Relaxed structures: VMoN2

In VMoN2, every V atom was replaced by Sc, Ti, In or Ta. Each began in the structure of VMoN2, and the atoms and the lattice relaxed within its symmetry.

ScMoN2 (Pmm2), relaxed in PBEsol (Quantum ESPRESSO):
{"group": "Pmm2", "cell": {"a": 2.78, "b": 2.919, "c": 5.145}, "sites": [["Mo", "1b", 0, 0.5, 0.5113], ["N", "1c", 0.5, 0, 0.3457], ["N", "1d", 0.5, 0.5, 0.8144], ["Sc", "1a", 0, 0, 0.9953]]}

TiMoN2 (Pmm2), relaxed in r2SCAN (VASP):
{"group": "Pmm2", "cell": {"a": 2.771, "b": 2.866, "c": 4.945}, "sites": [["Mo", "1b", 0, 0.5, 0.5029], ["N", "1c", 0.5, 0, 0.3298], ["N", "1d", 0.5, 0.5, 0.8348], ["Ti", "1a", 0, 0, 0.9992]]}

InMoN2 (Pmm2), unstable to distortion according to a learned potential, relaxed in PBEsol (Quantum ESPRESSO):
{"group": "Pmm2", "cell": {"a": 2.742, "b": 2.936, "c": 6.57}, "sites": [["In", "1a", 0, 0, 0.9699], ["Mo", "1b", 0, 0.5, 0.5223], ["N", "1c", 0.5, 0, 0.4231], ["N", "1d", 0.5, 0.5, 0.7513]]}

TaMoN2 (Pmm2), relaxed in r2SCAN (VASP):
{"group": "Pmm2", "cell": {"a": 2.866, "b": 2.907, "c": 5.032}, "sites": [["Mo", "1b", 0, 0.5, 0.4954], ["N", "1c", 0.5, 0, 0.3313], ["N", "1d", 0.5, 0.5, 0.8382], ["Ta", "1a", 0, 0, 0.0018]]}

TaMoN2 (Pmm2), relaxed in PBEsol (Quantum ESPRESSO):
{"group": "Pmm2", "cell": {"a": 2.845, "b": 2.886, "c": 4.999}, "sites": [["Mo", "1b", 0, 0.5, 0.4961], ["N", "1c", 0.5, 0, 0.3324], ["N", "1d", 0.5, 0.5, 0.8367], ["Ta", "1a", 0, 0, 0.0015]]}

ScMoN2 (Pmm2), held on the lattice of VMoN2, relaxed in r2SCAN (VASP):
{"group": "Pmm2", "cell": {"a": 2.737, "b": 2.813, "c": 4.852}, "sites": [["Mo", "1b", 0, 0.5, 0.5082], ["N", "1c", 0.5, 0, 0.3416], ["N", "1d", 0.5, 0.5, 0.8202], ["Sc", "1a", 0, 0, 0.9966]]}

ScMoN2 (Pmm2), held on the lattice of VMoN2, relaxed in PBEsol (Quantum ESPRESSO):
{"group": "Pmm2", "cell": {"a": 2.717, "b": 2.791, "c": 4.814}, "sites": [["Mo", "1b", 0, 0.5, 0.508], ["N", "1c", 0.5, 0, 0.3415], ["N", "1d", 0.5, 0.5, 0.8198], ["Sc", "1a", 0, 0, 0.9973]]}
